Crystal record: AgLi2AcBi2 (P-3m1)

This crystal was derived from NaLi2AcSb2 (P-3m1) by replacing Sb by Bi, then replacing Na by Ag.

Structure relaxed by r2SCAN in the program VASP. Also run on that structure: the hybrid HSE06 (VASP). Relaxed separately: PBEsol (VASP) and the machine-learned potential SevenNet-0.

Computing times, on virtual CPUs of a shared Intel Xeon server
Method | k-points | One run
r2SCAN (VASP) | 9×9×5 | 5.2 min on 2 CPUs
PBEsol (VASP) | 9×9×5 | 3.5 min on 1 CPU
TASK (VASP) | 9×9×5 | 30 min on 1 CPU
HSE06 (VASP) | 8×8×6 | 18 min on 16 CPUs
HSE12s (VASP) | 5×5×3 | 5.6 min on 16 CPUs
SevenNet-0 | n/a | under 1 s on 1 CPU
One run is the wall time to compute the 6-atom cell from scratch, at fixed geometry with those k-points, plus any analysis of its bands, orbitals and charges, which differs between methods. HSE06 (VASP) takes its exact exchange from every second k-point along each axis.

The HSE06 k-mesh misses a band edge, which was reached by a step of 0.10 eV along the r2SCAN bands. Spin-orbit coupling is left out of the properties listed below, though the crystal holds Ac and Bi.

The crystal is trigonal (P-3m1). Its primitive cell in POSCAR format:
AgLi2AcBi2
1.0
4.7862 0 0
-2.3931 4.1449 0
0 0 7.7715
Li Ag Bi Ac
2 1 2 1
Direct
0.3333 0.6667 0.1291
0.6667 0.3333 0.8709
0 0 0
0.3333 0.6667 0.7618
0.6667 0.3333 0.2382
0 0 0.5

Property | Method and value
Band gap (eV) | r2SCAN gives 0.43, HSE06 gives 0.54, PBEsol gives 0.04
Formation energy (eV/atom) | r2SCAN gives −0.696, PBEsol gives −0.587, SevenNet-0 gives −0.560
Volume per atom (Å³) | r2SCAN gives 25.70, PBEsol gives 24.56, SevenNet-0 gives 26.16
Harmonic-mean electron mass (m_e) | r2SCAN gives 0.257
Harmonic-mean hole mass (m_e) | r2SCAN gives 0.24

In r2SCAN the gap is indirect; the valence edge is mainly Bi p. TASK in the program VASP disagrees on the band gap, giving 0.83 eV.

At 0 K, SevenNet-0 finds almost no stiffness against one strain.